Relaxed structures: Ca2Pb3O8

Hydrostatic pressure was applied to Ca2Pb3O8. The atoms and the lattice relaxed at each pressure.

Ca2Pb3O8 (C2/m), relaxed in vdW-DF3-opt2 (Quantum ESPRESSO):
{"group": "C2/m", "cell": {"a": 11.555, "b": 6.653, "c": 5.581, "beta": 111.14}, "sites": [["Ca", "4i", 0.2197, 0.5, 0.1504], ["O", "4i", 0.1087, 0, 0.4238], ["O", "4i", 0.1105, 0.5, 0.4273], ["O", "8j", 0.1176, 0.221, 0.9049], ["Pb", "2a", 0, 0, 0], ["Pb", "4h", 0, 0.2624, 0.5]]}

Ca2Pb3O8 (C2/m), relaxed in r2SCAN+rVV10 (our DFT code):
{"group": "C2/m", "cell": {"a": 11.502, "b": 6.604, "c": 5.534, "beta": 111.15}, "sites": [["Ca", "4i", 0.2197, 0.5, 0.1511], ["O", "4i", 0.1075, 0, 0.4229], ["O", "4i", 0.11, 0.5, 0.4289], ["O", "8j", 0.1163, 0.2209, 0.9042], ["Pb", "2a", 0, 0, 0], ["Pb", "4h", 0, 0.2624, 0.5]]}

Ca2Pb3O8 (C2/m), at 5 GPa, relaxed in r2SCAN (our DFT code):
{"group": "C2/m", "cell": {"a": 11.343, "b": 6.548, "c": 5.483, "beta": 111.4}, "sites": [["Ca", "4i", 0.2199, 0.5, 0.1513], ["O", "4i", 0.1092, 0, 0.4248], ["O", "4i", 0.1127, 0.5, 0.4332], ["O", "8j", 0.117, 0.2218, 0.9065], ["Pb", "2a", 0, 0, 0], ["Pb", "4h", 0, 0.2627, 0.5]]}

Ca2Pb3O8 (C2/m), at 5 GPa, relaxed in PBEsol (our DFT code):
{"group": "C2/m", "cell": {"a": 11.289, "b": 6.536, "c": 5.481, "beta": 111.34}, "sites": [["Ca", "4i", 0.2195, 0.5, 0.1501], ["O", "4i", 0.1107, 0, 0.4256], ["O", "4i", 0.1133, 0.5, 0.4317], ["O", "8j", 0.1185, 0.2218, 0.9072], ["Pb", "2a", 0, 0, 0], ["Pb", "4h", 0, 0.2624, 0.5]]}

Ca2Pb3O8 (C2/m), at 5 GPa, relaxed in vdW-DF3-opt2 (Quantum ESPRESSO):
{"group": "C2/m", "cell": {"a": 11.338, "b": 6.571, "c": 5.504, "beta": 111.51}, "sites": [["Ca", "4i", 0.2198, 0.5, 0.1507], ["O", "4i", 0.1111, 0, 0.4265], ["O", "4i", 0.1146, 0.5, 0.4347], ["O", "8j", 0.1185, 0.2222, 0.9084], ["Pb", "2a", 0, 0, 0], ["Pb", "4h", 0, 0.2629, 0.5]]}

Ca2Pb3O8 (C2/m), at 5 GPa, relaxed in r2SCAN+rVV10 (our DFT code):
{"group": "C2/m", "cell": {"a": 11.298, "b": 6.531, "c": 5.465, "beta": 111.49}, "sites": [["Ca", "4i", 0.22, 0.5, 0.1513], ["O", "4i", 0.1098, 0, 0.4255], ["O", "4i", 0.1138, 0.5, 0.4354], ["O", "8j", 0.1172, 0.2221, 0.9075], ["Pb", "2a", 0, 0, 0], ["Pb", "4h", 0, 0.2628, 0.5]]}

Ca2Pb3O8 (C2/m), at 10 GPa, relaxed in r2SCAN (our DFT code):
{"group": "C2/m", "cell": {"a": 11.166, "b": 6.486, "c": 5.423, "beta": 111.62}, "sites": [["Ca", "4i", 0.2199, 0.5, 0.1511], ["O", "4i", 0.1111, 0, 0.4266], ["O", "4i", 0.1161, 0.5, 0.4391], ["O", "8j", 0.1178, 0.2228, 0.909], ["Pb", "2a", 0, 0, 0], ["Pb", "4h", 0, 0.2631, 0.5]]}

Ca2Pb3O8 (C2/m), at 10 GPa, relaxed in PBEsol (our DFT code):
{"group": "C2/m", "cell": {"a": 11.111, "b": 6.472, "c": 5.419, "beta": 111.57}, "sites": [["Ca", "4i", 0.2196, 0.5, 0.1501], ["O", "4i", 0.1127, 0, 0.4274], ["O", "4i", 0.1171, 0.5, 0.4383], ["O", "8j", 0.1192, 0.223, 0.9099], ["Pb", "2a", 0, 0, 0], ["Pb", "4h", 0, 0.2628, 0.5]]}

Ca2Pb3O8 (C2/m), at 10 GPa, relaxed in vdW-DF3-opt2 (Quantum ESPRESSO):
{"group": "C2/m", "cell": {"a": 11.156, "b": 6.504, "c": 5.439, "beta": 111.68}, "sites": [["Ca", "4i", 0.2199, 0.5, 0.1506], ["O", "4i", 0.1129, 0, 0.428], ["O", "4i", 0.1185, 0.5, 0.4417], ["O", "8j", 0.1192, 0.2233, 0.9109], ["Pb", "2a", 0, 0, 0], ["Pb", "4h", 0, 0.2633, 0.5]]}

Ca2Pb3O8 (C2/m), at 10 GPa, relaxed in r2SCAN+rVV10 (our DFT code):
{"group": "C2/m", "cell": {"a": 11.126, "b": 6.471, "c": 5.407, "beta": 111.67}, "sites": [["Ca", "4i", 0.22, 0.5, 0.151], ["O", "4i", 0.1115, 0, 0.427], ["O", "4i", 0.1173, 0.5, 0.4414], ["O", "8j", 0.118, 0.2231, 0.9098], ["Pb", "2a", 0, 0, 0], ["Pb", "4h", 0, 0.2632, 0.5]]}

Ca2Pb3O8 (C2/m), at 15 GPa, relaxed in r2SCAN (our DFT code):
{"group": "C2/m", "cell": {"a": 11.015, "b": 6.433, "c": 5.37, "beta": 111.73}, "sites": [["Ca", "4i", 0.2199, 0.5, 0.1508], ["O", "4i", 0.1125, 0, 0.4277], ["O", "4i", 0.1193, 0.5, 0.445], ["O", "8j", 0.1184, 0.2238, 0.9111], ["Pb", "2a", 0, 0, 0], ["Pb", "4h", 0, 0.2634, 0.5]]}

Ca2Pb3O8 (C2/m), at 15 GPa, relaxed in PBEsol (our DFT code):
{"group": "C2/m", "cell": {"a": 10.957, "b": 6.417, "c": 5.364, "beta": 111.69}, "sites": [["Ca", "4i", 0.2196, 0.5, 0.1501], ["O", "4i", 0.1141, 0, 0.4286], ["O", "4i", 0.1207, 0.5, 0.4453], ["O", "8j", 0.1198, 0.224, 0.912], ["Pb", "2a", 0, 0, 0], ["Pb", "4h", 0, 0.2633, 0.5]]}

Ca2Pb3O8 (C2/m), at 15 GPa, relaxed in vdW-DF3-opt2 (Quantum ESPRESSO):
{"group": "C2/m", "cell": {"a": 11.001, "b": 6.448, "c": 5.381, "beta": 111.77}, "sites": [["Ca", "4i", 0.2199, 0.5, 0.1504], ["O", "4i", 0.1142, 0, 0.4291], ["O", "4i", 0.1222, 0.5, 0.449], ["O", "8j", 0.1198, 0.2244, 0.913], ["Pb", "2a", 0, 0, 0], ["Pb", "4h", 0, 0.2637, 0.5]]}

Ca2Pb3O8 (C2/m), at 15 GPa, relaxed in r2SCAN+rVV10 (our DFT code):
{"group": "C2/m", "cell": {"a": 10.977, "b": 6.419, "c": 5.354, "beta": 111.77}, "sites": [["Ca", "4i", 0.22, 0.5, 0.1508], ["O", "4i", 0.1128, 0, 0.4281], ["O", "4i", 0.1206, 0.5, 0.4476], ["O", "8j", 0.1186, 0.2241, 0.9118], ["Pb", "2a", 0, 0, 0], ["Pb", "4h", 0, 0.2636, 0.5]]}
